Relaxed structures: MgYHgTl

One point defect at a time was put into MgYHgTl: Mg vacancy; Y-on-Mg antisite; Tl-on-Y antisite. The perfect cell has 32 atoms. Its lattice was held, and the atoms relaxed.

MgYHgTl (F-43m), relaxed in r2SCAN:
{"group": "F-43m", "cell": {"a": 7.259}, "sites": [["Hg", "4d", 0.25, 0.25, 0.75], ["Mg", "4b", 0, 0, 0.5], ["Tl", "4c", 0.25, 0.25, 0.25], ["Y", "4a", 0, 0, 0]]}

MgYHgTl (F-43m), relaxed in r2SCAN+rVV10:
{"group": "F-43m", "cell": {"a": 7.221}, "sites": [["Hg", "4d", 0.25, 0.25, 0.75], ["Mg", "4b", 0, 0, 0.5], ["Tl", "4c", 0.25, 0.25, 0.25], ["Y", "4a", 0, 0, 0]]}

A neutral Mg vacancy in MgYHgTl (F-43m), 32-atom cell, relaxed in r2SCAN:
{"group": "F-43m", "cell": {"a": 14.518}, "sites": [["Hg", "16e", 0.1218, 0.1218, 0.1218], ["Hg", "16e", 0.1286, 0.1286, 0.6286], ["Mg", "4c", 0.25, 0.25, 0.25], ["Mg", "24f", 0, 0, 0.2488], ["Tl", "16e", 0.1233, 0.1233, 0.3767], ["Tl", "16e", 0.1299, 0.1299, 0.8701], ["Y", "4a", 0, 0, 0], ["Y", "4b", 0, 0, 0.5], ["Y", "24g", 0.0033, 0.25, 0.25]]}

A neutral Mg vacancy in MgYHgTl (F-43m), 32-atom cell, relaxed in PBEsol:
{"group": "F-43m", "cell": {"a": 14.391}, "sites": [["Hg", "16e", 0.1221, 0.1221, 0.1221], ["Hg", "16e", 0.1284, 0.1284, 0.6284], ["Mg", "4c", 0.25, 0.25, 0.25], ["Mg", "24f", 0, 0, 0.2487], ["Tl", "16e", 0.1233, 0.1233, 0.3767], ["Tl", "16e", 0.1306, 0.1306, 0.8694], ["Y", "4a", 0, 0, 0], ["Y", "4b", 0, 0, 0.5], ["Y", "24g", 0.0035, 0.25, 0.25]]}

A neutral Y-on-Mg antisite in MgYHgTl (F-43m), 32-atom cell, relaxed in r2SCAN:
{"group": "F-43m", "cell": {"a": 14.518}, "sites": [["Hg", "16e", 0.1239, 0.1239, 0.1239], ["Hg", "16e", 0.1243, 0.1243, 0.6243], ["Mg", "4c", 0.25, 0.25, 0.25], ["Mg", "24f", 0, 0, 0.2496], ["Tl", "16e", 0.1226, 0.1226, 0.3774], ["Tl", "16e", 0.124, 0.124, 0.876], ["Y", "4a", 0, 0, 0], ["Y", "4b", 0, 0, 0.5], ["Y", "4d", 0.25, 0.25, 0.75], ["Y", "24g", 0.0064, 0.25, 0.25]]}

A neutral Y-on-Mg antisite in MgYHgTl (F-43m), 32-atom cell, relaxed in PBEsol:
{"group": "F-43m", "cell": {"a": 14.391}, "sites": [["Hg", "16e", 0.1239, 0.1239, 0.1239], ["Hg", "16e", 0.1242, 0.1242, 0.6242], ["Mg", "4c", 0.25, 0.25, 0.25], ["Mg", "24f", 0, 0, 0.2496], ["Tl", "16e", 0.1228, 0.1228, 0.3772], ["Tl", "16e", 0.1241, 0.1241, 0.8759], ["Y", "4a", 0, 0, 0], ["Y", "4b", 0, 0, 0.5], ["Y", "4d", 0.25, 0.25, 0.75], ["Y", "24g", 0.0057, 0.25, 0.25]]}

A neutral Tl-on-Y antisite in MgYHgTl (F-43m), 32-atom cell, relaxed in r2SCAN:
{"group": "F-43m", "cell": {"a": 14.518}, "sites": [["Hg", "16e", 0.1252, 0.1252, 0.6252], ["Hg", "16e", 0.1267, 0.1267, 0.1267], ["Mg", "4c", 0.25, 0.25, 0.25], ["Mg", "4d", 0.25, 0.25, 0.75], ["Mg", "24f", 0, 0, 0.2492], ["Tl", "4a", 0, 0, 0], ["Tl", "16e", 0.1243, 0.1243, 0.8757], ["Tl", "16e", 0.1246, 0.1246, 0.3754], ["Y", "4b", 0, 0, 0.5], ["Y", "24g", 0.0009, 0.25, 0.75]]}

A neutral Tl-on-Y antisite in MgYHgTl (F-43m), 32-atom cell, relaxed in PBEsol:
{"group": "F-43m", "cell": {"a": 14.391}, "sites": [["Hg", "16e", 0.125, 0.125, 0.625], ["Hg", "16e", 0.1267, 0.1267, 0.1267], ["Mg", "4c", 0.25, 0.25, 0.25], ["Mg", "4d", 0.25, 0.25, 0.75], ["Mg", "24f", 0, 0, 0.2487], ["Tl", "4a", 0, 0, 0], ["Tl", "16e", 0.1244, 0.1244, 0.8756], ["Tl", "16e", 0.1246, 0.1246, 0.3754], ["Y", "4b", 0, 0, 0.5], ["Y", "24g", 0.0009, 0.25, 0.75]]}

A neutral Tl-on-Y antisite in MgYHgTl (F-43m), 32-atom cell, relaxed in r2SCAN+rVV10:
{"group": "F-43m", "cell": {"a": 14.441}, "sites": [["Hg", "16e", 0.1252, 0.1252, 0.6252], ["Hg", "16e", 0.1263, 0.1263, 0.1263], ["Mg", "4c", 0.25, 0.25, 0.25], ["Mg", "4d", 0.25, 0.25, 0.75], ["Mg", "24f", 0, 0, 0.2493], ["Tl", "4a", 0, 0, 0], ["Tl", "16e", 0.1241, 0.1241, 0.8759], ["Tl", "16e", 0.1246, 0.1246, 0.3754], ["Y", "4b", 0, 0, 0.5], ["Y", "24g", 0.0008, 0.25, 0.75]]}
